Crystal record: Y2Sc2AlIn3N8 (P2)

This crystal was built from Y2Sc3In3N8 (Cmm2; itself made from YSc3N4 by substitution) by replacing 33.3% of the Sc by Al in an ordered pattern.

We optimised the atoms and lattice with plane-wave PBE, keeping the symmetry. We then ran the hybrid HSE06 on the result. For comparison we relaxed it with the machine-learned potential PET-OMAD-S.

Computing times, on virtual CPUs of a shared Intel Xeon (Granite Rapids) server
Method | k-points | One run
PBE | 5×5×4 | 2.8 min on 1 CPU
r2SCAN | 5×5×4 | 2.6 min on 4 CPUs
HSE06 | 3×3×2 | 8.2 min on 1 CPU
PET-OMAD-S | n/a | under 1 s on 1 CPU
One run is the wall time to compute the 16-atom cell from scratch, at fixed geometry with those k-points, plus any analysis of its bands, orbitals and charges, which differs between methods.

The crystal is monoclinic (P2). Its primitive cell in extended XYZ format, in Å:
16
Lattice="3.3141 -4.6151 0 3.2974 4.603 0 0 0 6.6386" pbc="T T T"
N 4.902 -0.012 5.043
N 3.219 -2.252 6.463
N 4.915 -0.085 1.62
N 3.392 2.24 6.463
N 1.697 0.073 1.62
N 3.403 2.356 3.44
N 1.71 0 5.043
N 3.209 -2.368 3.44
Al 1.657 -2.308 5.031
Sc 3.306 -0.006 6.57
Sc 1.649 2.302 5.002
Y 0 0 6.638
Y 3.306 -0.006 3.326
In 1.657 -2.308 1.644
In 1.649 2.302 1.642
In 0 0 3.4

Property | Method and value
Band gap (eV) | PBE gives 1.10, HSE06 gives 2.15
Formation energy (eV/atom) | PBE gives −0.808, PET-OMAD-S gives −0.996
Volume per atom (Å³) | PBE gives 12.64, PET-OMAD-S gives 12.23
Harmonic-mean electron mass (m_e) | PBE gives 0.179
Harmonic-mean hole mass (m_e) | PBE gives 0.65

In PBE the gap is direct; the valence edge is mainly N p; the conduction edge is mainly In s and N s.

At 0 K, PBE finds it unstable, with imaginary vibration at the zone centre (down to 134i cm⁻¹).